Monoclinic CdSb4 from first principles

This crystal was built from CdP4 (P21/c) by replacing P by Sb.

PBEsol: plane-wave DFT (VASP), gave the structure
PET-MAD-S 1.6: machine-learned potential, relaxed for itself

Computing times, on virtual CPUs of a shared server
Method | k-points | One run
PBEsol (VASP) | 5×5×4 | 4.4 min on 1 CPU
revTPSS (VASP) | 5×5×4 | 4.6 min on 4 CPUs
HSEsol (VASP) | 3×3×2 | 7.4 min on 4 CPUs
PET-MAD-S 1.6 | n/a | under 1 s on 1 CPU
One run is the wall time to compute the 10-atom cell from scratch, at fixed geometry with those k-points, plus any analysis of its bands, orbitals and charges, which differs between methods.

The density of states is a broadened average over interpolated bands, and can be 20% or more from the value at the Fermi level itself.

Monoclinic, P21/c (No. 14), with a = 6.054 Å, b = 5.940 Å, c = 8.769 Å, β = 93.4°
Sb 4e (0.376, 0.654, 0.088), 4e (0.217, 0.284, 0.259)
Cd 2a (0, 0, 0)

Property | PBEsol | PET-MAD-S 1.6
Formation energy (eV/atom) | 0.088 | 0.021
Volume per atom (Å³) | 31.48 | 32.68
Bulk modulus (GPa) | n/a | 32
Density of states within 0.4 eV of E_F (states/eV per atom) | 0.22 | n/a

It has no band gap in PBEsol, and the states at the Fermi level are mainly Sb p.

At 0 K, PET-MAD-S 1.6 finds no imaginary vibration in a supercell of 80 atoms. In PBEsol it is unstable against its elements.